Relaxed structures: PtPd3SiGe3

Biaxial strain was applied to PtPd3SiGe3 in the (001) plane. Positive strain is tensile. Indices refer to the conventional cell of the ordered crystal (Pm). The atoms and the rest of the lattice relaxed, so that the only stress is the imposed one.

PtPd3SiGe3 (Pm), -2% biaxial strain in the (001) plane, relaxed in PBE:
{"group": "Pm", "cell": {"a": 5.674, "b": 3.531, "c": 6.386, "beta": 90.13}, "sites": [["Ge", "1a", 0.1843, 0, 0.4242], ["Ge", "1b", 0.3184, 0.5, 0.926], ["Ge", "1b", 0.8173, 0.5, 0.5767], ["Pd", "1a", 0.9992, 0, 0.8191], ["Pd", "1b", 0.5025, 0.5, 0.2982], ["Pd", "1b", 0.9872, 0.5, 0.1859], ["Pt", "1a", 0.5055, 0, 0.6958], ["Si", "1a", 0.6857, 0, 0.0742]]}

PtPd3SiGe3 (Pm), -1% biaxial strain in the (001) plane, relaxed in PBE:
{"group": "Pm", "cell": {"a": 5.732, "b": 3.567, "c": 6.315, "beta": 90.08}, "sites": [["Ge", "1a", 0.1855, 0, 0.422], ["Ge", "1b", 0.3171, 0.5, 0.9239], ["Ge", "1b", 0.8164, 0.5, 0.5789], ["Pd", "1a", 0.999, 0, 0.8188], ["Pd", "1b", 0.5032, 0.5, 0.2983], ["Pd", "1b", 0.9871, 0.5, 0.1866], ["Pt", "1a", 0.5058, 0, 0.6961], ["Si", "1a", 0.6858, 0, 0.0755]]}

PtPd3SiGe3 (Pm), +1% biaxial strain in the (001) plane, relaxed in PBE:
{"group": "Pm", "cell": {"a": 5.848, "b": 3.639, "c": 6.181, "beta": 90.03}, "sites": [["Ge", "1a", 0.1883, 0, 0.5825], ["Ge", "1b", 0.3147, 0.5, 0.0804], ["Ge", "1b", 0.8143, 0.5, 0.4165], ["Pd", "1a", 0.9983, 0, 0.1818], ["Pd", "1b", 0.5051, 0.5, 0.7019], ["Pd", "1b", 0.9874, 0.5, 0.8117], ["Pt", "1a", 0.506, 0, 0.3033], ["Si", "1a", 0.6858, 0, 0.9219]]}

PtPd3SiGe3 (Pm), +2% biaxial strain in the (001) plane, relaxed in PBE:
{"group": "Pm", "cell": {"a": 5.906, "b": 3.675, "c": 6.114, "beta": 90.08}, "sites": [["Ge", "1a", 0.1898, 0, 0.585], ["Ge", "1b", 0.3136, 0.5, 0.0826], ["Ge", "1b", 0.813, 0.5, 0.4139], ["Pd", "1a", 0.9977, 0, 0.1818], ["Pd", "1b", 0.5062, 0.5, 0.7022], ["Pd", "1b", 0.9878, 0.5, 0.8107], ["Pt", "1a", 0.5061, 0, 0.3033], ["Si", "1a", 0.6857, 0, 0.9205]]}

PtPd3SiGe3 (Pm), +2% biaxial strain in the (001) plane, other dimensions held, relaxed in PBE:
{"group": "Pm", "cell": {"a": 5.906, "b": 3.675, "c": 6.247, "beta": 90.03}, "sites": [["Ge", "1a", 0.1906, 0, 0.4177], ["Ge", "1b", 0.3131, 0.5, 0.9191], ["Ge", "1b", 0.8114, 0.5, 0.5841], ["Pd", "1a", 0.9957, 0, 0.8177], ["Pd", "1b", 0.5078, 0.5, 0.2956], ["Pd", "1b", 0.9895, 0.5, 0.1894], ["Pt", "1a", 0.5041, 0, 0.6985], ["Si", "1a", 0.6877, 0, 0.0778]]}
